Monoclinic SrZn3Ga9 from first principles

The starting structure is a calculated one from the Alexandria database (agm006019600).

Method
The geometry is from PBEsol (our DFT code, 420 eV cutoff) under symmetry constraints. Values from the hybrid HISS (our DFT code) follow a separate relaxation.

Computing times, on virtual CPUs of a shared AMD EPYC server
Method | k-points | One run
PBEsol (our DFT code) | 7×6×7 | 1.9 min on 2 CPUs
r2SCAN (GPAW) | 7×6×7 | not given
HSE06 (our DFT code) | 7×6×7 | 49 s on 16 CPUs
HISS (our DFT code) | 7×6×7 | 51 s on 16 CPUs
One run is the wall time to compute the 13-atom cell from scratch, at fixed geometry with those k-points, plus any analysis of its bands, orbitals and charges, which differs between methods.

HISS tends to make a metal's bands too wide and its moments too large, so a GGA is often nearer to measurement. HISS is a doubly range-separated hybrid on PBE, with exact exchange only at middle range. The density of states is a broadened average over interpolated bands, and can be 20% or more from the value at the Fermi level itself. The k-mesh alone can make changes of about 3% in the density of states, so its trend here is hardly resolved.

Structure
data_SrZn3Ga9
_symmetry_space_group_name_H-M 'C2/m'
_symmetry_Int_Tables_number 12
_cell_length_a 5.105
_cell_length_b 14.905
_cell_length_c 6.701
_cell_angle_alpha 90
_cell_angle_beta 112.02
_cell_angle_gamma 90
loop_
_atom_site_label
_atom_site_fract_x
_atom_site_fract_y
_atom_site_fract_z
Zn1 0 0.5 0.5
Zn2 0.25 0.25 0
Ga1 0 0 0.5
Ga2 0.1054 0.3835 0.2216
Ga3 0.1748 0.1804 0.3545
Sr1 0 0 0

Stability
At 0 K, PBEsol finds no imaginary vibration at the zone centre.

Properties
Property | Method and value
Formation energy (eV/atom) | PBEsol gives −0.111
Bulk modulus (GPa) | PBEsol gives 57
Density of states within 0.4 eV of E_F (states/eV per atom) | PBEsol gives 0.35, HISS gives 0.28
Shear modulus (GPa) | PBEsol gives 12

The machine-learned potential MACE-MPA-0 has no result, as it relaxes the crystal to another structure.